Computed properties of In3Sn (I4/mmm)

In3Sn was built from In (I4/mmm) by replacing 25% of the In by Sn in an ordered pattern.

How was it computed?
PBE: plane-wave DFT, gave the structure
PET-OMAD-S: machine-learned potential, relaxed for itself

Computing times, on virtual CPUs of a shared Intel Xeon (Granite Rapids) server
Method | k-points | One run
PBE | 8×8×8 | 29 s on 1 CPU
r2SCAN | 8×8×8 | 47 s on 1 CPU
PET-OMAD-S | n/a | under 1 s on 1 CPU
One run is the wall time to compute the 4-atom cell from scratch, at fixed geometry with those k-points, plus any analysis of its bands, orbitals and charges, which differs between methods.

The density of states is a broadened average over interpolated bands, and can be 20% or more from the value at the Fermi level itself. PBE: This metal's shear constants change too much with the k-mesh or smearing to give.

Where are the atoms?
The crystal is tetragonal (I4/mmm). Its primitive cell in extended XYZ format, in Å:
4
Lattice="3.4056 -3.4056 0 3.4056 3.4056 0 0 -3.4056 4.7766" pbc="T T T"
Sn 0 0 0
In 1.703 -1.703 2.388
In 3.406 0 0
In 5.108 -1.703 2.388

What is known of its stability?
At 0 K, PET-OMAD-S finds no imaginary vibration in a supercell of 32 atoms.

What does the calculation predict?
Formation energy (eV/atom): PBE gives 0.014, PET-OMAD-S gives 0.002
Volume per atom (Å³): PBE gives 27.70, PET-OMAD-S gives 25.85
Bulk modulus (GPa): PET-OMAD-S gives 44
Density of states within 0.4 eV of E_F (states/eV per atom): PBE gives 0.47

It has no band gap in PBE, and the states at the Fermi level are mainly In p, Sn p and In s. With 11×11×11 k-points in place of 8×8×8, PBE gives a density of states within 0.4 eV of E_F of 0.51 states/eV per atom.

What has been measured?
The measured lattice constant a is 3.4715 Å (quoted by Zhou et al., 2023; one of 2 reports; on samples of about this composition whose sites are disordered), while PBE gives 3.406 Å for the parent's cell size. The measured lattice constant c is 4.3869 Å (quoted by Zhou et al., 2023; one of 2 reports; on samples of about this composition whose sites are disordered), while PBE gives 4.777 Å for the parent's cell size.